Relaxed structures: CoCuSi4

Films of CoCuSi4 with (11-20) faces were cut to different thicknesses. Each has the bulk's composition, and bare surfaces. Indices refer to the conventional cell of the ordered crystal (R-3m). On the cubic axes of the simpler crystal in which Co and Cu aren't told apart, (11-20) is of the type {110}. The in-plane lattice was held at the bulk's, and all atoms relaxed.

The (11-20) surface of CoCuSi4 (R-3m), 3.8 Å film, relaxed in PBEsol (GPAW):
12
Lattice="6.6526 -0.0001 0 -2.2344 6.2931 0 0 0 14.9237" pbc="T T F"
Cu 3.326 0 6.306
Si 5.691 0.812 6.519
Co -1.117 3.147 6.491
Si -1.273 5.481 6.519
Si 3.317 2.474 6.638
Si 1.101 3.819 6.638
Si 2.218 0.673 8.286
Si 2.2 5.62 8.286
Co 0 0 8.432
Si -0.156 2.335 8.405
Si 4.574 3.958 8.405
Cu 2.209 3.146 8.618
